Relaxed structures: AlW4

In AlW4, every W atom was replaced by Nb or Mo. Each began in the structure of AlW4, and the atoms and the lattice relaxed within its symmetry.

AlW4 (I4/m), relaxed in mBEEF (VASP):
{"group": "I4/m", "cell": {"a": 6.956, "c": 3.145}, "sites": [["Al", "2a", 0, 0, 0], ["W", "8h", 0.1087, 0.6933, 0.5]]}

AlW4 (I4/m), relaxed in BLYP (SIESTA):
{"group": "I4/m", "cell": {"a": 7.149, "c": 3.237}, "sites": [["Al", "2a", 0, 0, 0], ["W", "8h", 0.1088, 0.6933, 0.5]]}

AlNb4 (I4/m), relaxed in PBEsol (our DFT code):
{"group": "I4/m", "cell": {"a": 7.165, "c": 3.366}, "sites": [["Al", "2a", 0, 0, 0], ["Nb", "8h", 0.1059, 0.6951, 0.5]]}

AlMo4 (I4/m), relaxed in mBEEF (VASP):
{"group": "I4/m", "cell": {"a": 6.94, "c": 3.146}, "sites": [["Al", "2a", 0, 0, 0], ["Mo", "8h", 0.1102, 0.6928, 0.5]]}

AlMo4 (I4/m), relaxed in BLYP (SIESTA):
{"group": "I4/m", "cell": {"a": 7.108, "c": 3.226}, "sites": [["Al", "2a", 0, 0, 0], ["Mo", "8h", 0.1102, 0.6927, 0.5]]}

AlNb4 (I4/m), held on the lattice of AlW4, relaxed in r2SCAN (our DFT code):
{"group": "I4/m", "cell": {"a": 7.015, "c": 3.18}, "sites": [["Al", "2a", 0, 0, 0], ["Nb", "8h", 0.1091, 0.6964, 0.5]]}

AlNb4 (I4/m), held on the lattice of AlW4, relaxed in PBEsol (our DFT code):
{"group": "I4/m", "cell": {"a": 6.99, "c": 3.165}, "sites": [["Al", "2a", 0, 0, 0], ["Nb", "8h", 0.1095, 0.6955, 0.5]]}
